Crystal record: NaAuH2S2 (Pm)

This crystal was derived from NaAgH2S2 (Pm; itself made from NaOH by substitution) by replacing Ag by Au.

We optimised the atoms and lattice with plane-wave r2SCAN in VASP, keeping the symmetry. We then ran G0W0@PBEsol (VASP) and SCAN (VASP) on the result. For comparison we relaxed it with PBEsol (VASP).

Computing times, on virtual CPUs of a shared Intel Xeon server
Method | k-points | One run
r2SCAN (VASP) | 7×6×5 | not given
r2SCAN (GPAW) | 7×6×5 | 2.1 min on 8 CPUs
PBEsol (VASP) | 7×6×5 | not given
SCAN (VASP) | 7×6×5 | not given
PBE0 (VASP) | 4×4×3 | not given
G0W0@PBEsol (VASP) | 3×3×2 | not given
One run is the wall time to compute the 6-atom cell from scratch, at fixed geometry with those k-points, plus any analysis of its bands, orbitals and charges, which differs between methods.

A machine-learned potential finds that this structure, once disturbed, distorts and gains at least 87 meV per atom. The G0W0@PBEsol k-mesh misses a band edge, which was reached by a step of 0.08 eV along the r2SCAN bands. The formation energy's elemental references include the S8 molecule.

data_NaAuH2S2
_symmetry_space_group_name_H-M 'Pm'
_symmetry_Int_Tables_number 6
_cell_length_a 3.854
_cell_length_b 4.39
_cell_length_c 6.187
_cell_angle_alpha 90
_cell_angle_beta 91.21
_cell_angle_gamma 90
loop_
_atom_site_label
_atom_site_fract_x
_atom_site_fract_y
_atom_site_fract_z
H1 0.1876 0 0.3782
H2 0.0381 0.5 0.6086
Na1 0.737 0 0.7782
S1 0.2579 0.5 0.7816
S2 0.8571 0 0.3019
Au1 0.9223 0.5 0.1515

Property | r2SCAN | G0W0@PBEsol | PBEsol | SCAN
Band gap (eV) | 1.45 | 2.12 | 1.04 | 1.31
Formation energy (eV/atom) | −0.395 | n/a | −0.329 | n/a
Volume per atom (Å³) | 17.44 | n/a | 16.68 | n/a
Harmonic-mean electron mass (m_e) | 0.265 | n/a | 0.233 | 0.257

In r2SCAN the gap is nearly direct; the valence edge is mainly S p and Au d. The hybrid PBE0 in the program VASP disagrees on the band gap, giving 2.85 eV. The machine-learned potential SevenNet-l3i5+D3(BJ) has no result, as it relaxes the crystal to another structure.